Crystal record: Li3LaAg4 (R-3m)

Li3LaAg4 was derived from Ca3LaAg4 (R-3m) by replacing Ca by Li.

How was it computed?
We optimised the atoms and lattice with plane-wave r2SCAN in VASP, keeping the symmetry. We then ran GAM (VASP) on the result. For comparison we relaxed it with PBEsol (VASP) and the machine-learned potential PET-OMAD-S.

Computing times, on virtual CPUs of a shared Intel Xeon server
Method | k-points | One run
r2SCAN (VASP) | 8×8×8 | 2.7 min on 8 CPUs
PBEsol (VASP) | 8×8×8 | 2.4 min on 2 CPUs
GAM (VASP) | 8×8×8 | 30 min on 1 CPU
PET-OMAD-S | n/a | under 1 s on 1 CPU
One run is the wall time to compute the 8-atom cell from scratch, at fixed geometry with those k-points, plus any analysis of its bands, orbitals and charges, which differs between methods.

GAM is a nonseparable gradient functional of the Minnesota family, made for molecules, including those with transition metals. The density of states is a broadened average over interpolated bands, and can be 20% or more from the value at the Fermi level itself.

Where are the atoms?
Trigonal, R-3m (No. 166, hexagonal axes), with a = 4.540 Å, c = 26.297 Å
Li 3a (0, 0, 0), 6c (0, 0, 0.2661)
Ag 6c (0, 0, 0.0968), 6c (0, 0, 0.3729)
La 3b (0, 0, 1/2)

What does the calculation predict?
Property | Method and value
Formation energy (eV/atom) | r2SCAN gives −0.188, PBEsol gives −0.175, PET-OMAD-S gives −0.140
Volume per atom (Å³) | r2SCAN gives 19.56, PBEsol gives 18.87, PET-OMAD-S gives 19.13
Bulk modulus (GPa) | PET-OMAD-S gives 42
Density of states at E_F (states/eV per atom) | r2SCAN gives 0.42, PBEsol gives 0.44, GAM gives 0.54

It has no band gap in r2SCAN, and the states at the Fermi level are mainly Ag p and La d.

What is known of its stability?
At 0 K, PET-OMAD-S finds no imaginary vibration in a supercell of 64 atoms.